Relaxed structures: Nb2Pd4InGa

In Nb2Pd4InGa, one Pd atom in 16 was replaced by Li or Zn. All runs used one cell of 32 atoms, in which the atoms and the lattice relaxed.

Nb2Pd4InGa (Pmmm), relaxed in r2SCAN:
{"group": "Pmmm", "cell": {"a": 2.917, "b": 5.859, "c": 7.504}, "sites": [["Ga", "1c", 0, 0, 0.5], ["In", "1g", 0, 0.5, 0.5], ["Nb", "1a", 0, 0, 0], ["Nb", "1e", 0, 0.5, 0], ["Pd", "4v", 0.5, 0.2412, 0.2604]]}

Nb2Pd4InGa (Pmmm), relaxed in PBEsol:
{"group": "Pmmm", "cell": {"a": 2.893, "b": 5.806, "c": 7.492}, "sites": [["Ga", "1c", 0, 0, 0.5], ["In", "1g", 0, 0.5, 0.5], ["Nb", "1a", 0, 0, 0], ["Nb", "1e", 0, 0.5, 0], ["Pd", "4v", 0.5, 0.2417, 0.2585]]}

Li substituting for Pd in Nb2Pd4InGa (Pmmm), 1 in 16, relaxed in r2SCAN:
32
Lattice="-5.8172 -0.0043 5.8319 -5.8172 0.0043 -5.8319 5.8172 -7.5526 0.0058" pbc="T T T"
Li -1.454 -5.531 -4.457
Pd -4.362 -1.955 -4.411
In -2.901 -3.795 -2.92
In -0.008 -3.795 -2.92
Nb -5.812 -0.011 -2.908
Pd -4.365 -5.613 -1.407
Pd -1.454 -5.588 -1.406
Pd 1.456 -5.613 -1.407
Pd -7.272 -1.965 -1.415
Pd -4.356 -1.972 -1.412
Pd -1.454 -1.953 -1.415
Nb -2.902 -7.55 0.016
Nb -0.007 -7.55 0.016
Ga -2.902 -3.782 0.001
Ga -0.007 -3.782 0.001
Ga -5.793 -3.741 -0.005
Nb -2.912 -0.024 -0.002
Nb 0.003 -0.024 -0.002
Pd -4.384 -5.578 1.403
Pd -1.454 -5.59 1.409
Pd 1.475 -5.578 1.403
Pd -7.272 -1.982 1.415
Pd -4.363 -1.959 1.421
Pd -1.454 -1.975 1.413
Nb -2.899 -7.535 2.917
Nb -0.01 -7.535 2.917
In -2.91 -3.796 2.917
In 0.002 -3.796 2.917
Nb -2.914 -0.016 2.923
Pd -4.37 -1.976 4.42
Pd -1.454 -5.546 4.508
Ga -2.933 -3.745 5.827

Li substituting for Pd in Nb2Pd4InGa (Pmmm), 1 in 16, relaxed in PBEsol:
32
Lattice="-5.7714 -0.0056 5.7839 -5.7714 0.0056 -5.7839 5.7714 -7.5279 0.0075" pbc="T T T"
Li -1.443 -5.516 -4.415
Pd -4.327 -1.936 -4.374
In -2.878 -3.785 -2.895
In -0.008 -3.785 -2.895
Nb -5.765 -0.008 -2.884
Pd -4.331 -5.603 -1.393
Pd -1.443 -5.582 -1.39
Pd 1.445 -5.603 -1.393
Pd -7.214 -1.943 -1.406
Pd -4.321 -1.949 -1.405
Pd -1.443 -1.937 -1.406
Ga -2.878 -3.768 0.003
Ga -0.007 -3.768 0.003
Ga -5.748 -3.73 -0.005
Nb -8.652 0.001 0.009
Nb -5.777 0.001 0.009
Nb -2.89 -0.022 -0.003
Nb 0.004 -0.022 -0.003
Pd -4.343 -5.576 1.398
Pd -1.443 -5.588 1.403
Pd 1.457 -5.576 1.398
Pd -7.214 -1.967 1.405
Pd -4.33 -1.942 1.41
Pd -1.443 -1.948 1.406
Nb -2.877 -7.514 2.896
Nb -0.008 -7.514 2.896
In -2.887 -3.782 2.893
In 0.001 -3.782 2.893
Nb -2.892 -0.014 2.9
Pd -4.336 -1.955 4.379
Pd -1.443 -5.55 4.457
Ga -2.909 -3.736 5.779

Zn substituting for Pd in Nb2Pd4InGa (Pmmm), 1 in 16, relaxed in r2SCAN:
32
Lattice="-5.8087 -0.0011 5.8225 -5.8087 0.0011 -5.8225 5.8087 -7.5946 0.0015" pbc="T T T"
Zn -1.452 -5.75 -4.407
Pd -4.355 -1.972 -4.41
In -2.893 -3.788 -2.92
Nb -5.802 -0.034 -2.906
Pd -4.346 -5.641 -1.412
Pd -1.452 -5.634 -1.442
Pd 1.442 -5.641 -1.412
Pd -7.261 -1.995 -1.401
Pd -4.351 -1.967 -1.418
Pd -1.452 -1.954 -1.422
Nb -2.902 -7.576 0.006
Nb -0.002 -7.576 0.006
Ga -2.903 -3.812 -0.009
Ga -0.002 -3.812 -0.009
Ga -8.727 -3.737 0.006
Ga -5.794 -3.737 0.006
Nb -2.909 -0.037 -0.007
Nb 0.005 -0.037 -0.007
Pd -4.404 -5.605 1.397
Pd -1.452 -5.604 1.383
Pd 1.499 -5.605 1.397
Pd -4.358 -1.973 1.412
Pd -1.452 -2.024 1.398
Pd -7.261 -1.908 1.432
Nb -2.897 -7.55 2.909
Nb -0.007 -7.55 2.909
In -5.82 -3.789 2.903
In -2.909 -3.828 2.913
In 0.005 -3.828 2.913
Nb -2.911 -0.035 2.917
Pd -4.362 -1.968 4.405
Pd -1.452 -5.551 4.536

Zn substituting for Pd in Nb2Pd4InGa (Pmmm), 1 in 16, relaxed in PBEsol:
32
Lattice="-5.765 -0.0025 5.7748 -5.765 0.0025 -5.7748 5.765 -7.571 0.0033" pbc="T T T"
Zn -1.441 -5.737 -4.37
Pd -4.321 -1.952 -4.371
In -2.871 -3.778 -2.896
Nb -5.757 -0.032 -2.88
Pd -4.314 -5.631 -1.399
Pd -1.441 -5.626 -1.423
Pd 1.431 -5.631 -1.399
Pd -7.206 -1.971 -1.393
Pd -4.319 -1.946 -1.409
Pd -1.441 -1.938 -1.412
Nb -2.88 -7.554 0.008
Nb -0.002 -7.554 0.008
Ga -2.88 -3.798 -0.007
Ga -0.002 -3.798 -0.007
Ga -8.662 -3.728 0.003
Ga -5.751 -3.728 0.003
Nb -2.89 -0.036 -0.009
Nb 0.007 -0.036 -0.009
Pd -4.364 -5.604 1.393
Pd -1.441 -5.605 1.382
Pd 1.481 -5.604 1.393
Pd -4.326 -1.954 1.403
Pd -1.441 -1.994 1.393
Pd -7.206 -1.898 1.419
Nb -2.876 -7.531 2.888
Nb -0.007 -7.531 2.888
In -5.776 -3.78 2.879
In -2.887 -3.813 2.889
In 0.004 -3.813 2.889
Nb -2.891 -0.034 2.895
Pd -4.329 -1.949 4.366
Pd -1.441 -5.558 4.482
